Relaxed structures: GeBi2Te4

A uniaxial stress strained GeBi2Te4 along [1-100]. Positive strain is tensile. The atoms and the rest of the lattice relaxed, so that the only stress is the imposed one.

GeBi2Te4 (R-3m), -1.2% uniaxial strain along [1-100], relaxed in r2SCAN+rVV10 (our DFT code):
{"group": "C2/m", "cell": {"a": 7.415, "b": 4.346, "c": 14.294, "beta": 100.4}, "sites": [["Bi", "4i", 0.0775, 0.5, 0.7329], ["Ge", "2a", 0, 0, 0], ["Te", "4i", 0.131, 0, 0.3917], ["Te", "4i", 0.2063, 0.5, 0.1178]]}

GeBi2Te4 (R-3m), -1.2% uniaxial strain along [1-100], relaxed in rVV10 (our DFT code):
{"group": "C2/m", "cell": {"a": 7.588, "b": 4.446, "c": 14.259, "beta": 100.63}, "sites": [["Bi", "4i", 0.0754, 0.5, 0.7271], ["Ge", "2a", 0, 0, 0], ["Te", "4i", 0.1335, 0, 0.3995], ["Te", "4i", 0.2074, 0.5, 0.1213]]}

GeBi2Te4 (R-3m), -2.4% uniaxial strain along [1-100], relaxed in r2SCAN+rVV10 (our DFT code):
{"group": "C2/m", "cell": {"a": 7.325, "b": 4.358, "c": 14.373, "beta": 100.69}, "sites": [["Bi", "4i", 0.0771, 0.5, 0.7331], ["Ge", "2a", 0, 0, 0], ["Te", "4i", 0.1316, 0, 0.3916], ["Te", "4i", 0.2065, 0.5, 0.1177]]}

GeBi2Te4 (R-3m), -2.4% uniaxial strain along [1-100], relaxed in rVV10 (our DFT code):
{"group": "C2/m", "cell": {"a": 7.496, "b": 4.459, "c": 14.339, "beta": 100.89}, "sites": [["Bi", "4i", 0.0751, 0.5, 0.7273], ["Ge", "2a", 0, 0, 0], ["Te", "4i", 0.1338, 0, 0.3993], ["Te", "4i", 0.2076, 0.5, 0.1212]]}

GeBi2Te4 (R-3m), -3.6% uniaxial strain along [1-100], relaxed in r2SCAN+rVV10 (our DFT code):
{"group": "C2/m", "cell": {"a": 7.236, "b": 4.373, "c": 14.451, "beta": 101.04}, "sites": [["Bi", "4i", 0.0765, 0.5, 0.7332], ["Ge", "2a", 0, 0, 0], ["Te", "4i", 0.1325, 0, 0.3915], ["Te", "4i", 0.2069, 0.5, 0.1176]]}

GeBi2Te4 (R-3m), -3.6% uniaxial strain along [1-100], relaxed in rVV10 (our DFT code):
{"group": "C2/m", "cell": {"a": 7.404, "b": 4.475, "c": 14.418, "beta": 101.18}, "sites": [["Bi", "4i", 0.0748, 0.5, 0.7275], ["Ge", "2a", 0, 0, 0], ["Te", "4i", 0.1343, 0, 0.3992], ["Te", "4i", 0.2079, 0.5, 0.1211]]}

GeBi2Te4 (R-3m), -3.6% uniaxial strain along [1-100], relaxed in LDA (SIESTA):
{"group": "C2/m", "cell": {"a": 7.224, "b": 4.366, "c": 13.961, "beta": 101.29}, "sites": [["Bi", "4i", 0.0745, 0.5, 0.7269], ["Ge", "2a", 0, 0, 0], ["Te", "4i", 0.1356, 0, 0.4035], ["Te", "4i", 0.2076, 0.5, 0.1209]]}

GeBi2Te4 (R-3m), -3.6% uniaxial strain along [1-100], other dimensions held, relaxed in r2SCAN+rVV10 (our DFT code):
{"group": "C2/m", "cell": {"a": 7.235, "b": 4.333, "c": 14.197, "beta": 99.78}, "sites": [["Bi", "4i", 0.0825, 0.5, 0.7312], ["Ge", "2a", 0, 0, 0], ["Te", "4i", 0.1232, 0, 0.3954], ["Te", "4i", 0.2041, 0.5, 0.1183]]}

GeBi2Te4 (R-3m), -3.6% uniaxial strain along [1-100], other dimensions held, relaxed in rVV10 (our DFT code):
{"group": "C2/m", "cell": {"a": 7.403, "b": 4.434, "c": 14.162, "beta": 100.04}, "sites": [["Bi", "4i", 0.0783, 0.5, 0.7261], ["Ge", "2a", 0, 0, 0], ["Te", "4i", 0.1283, 0, 0.4023], ["Te", "4i", 0.2062, 0.5, 0.1215]]}
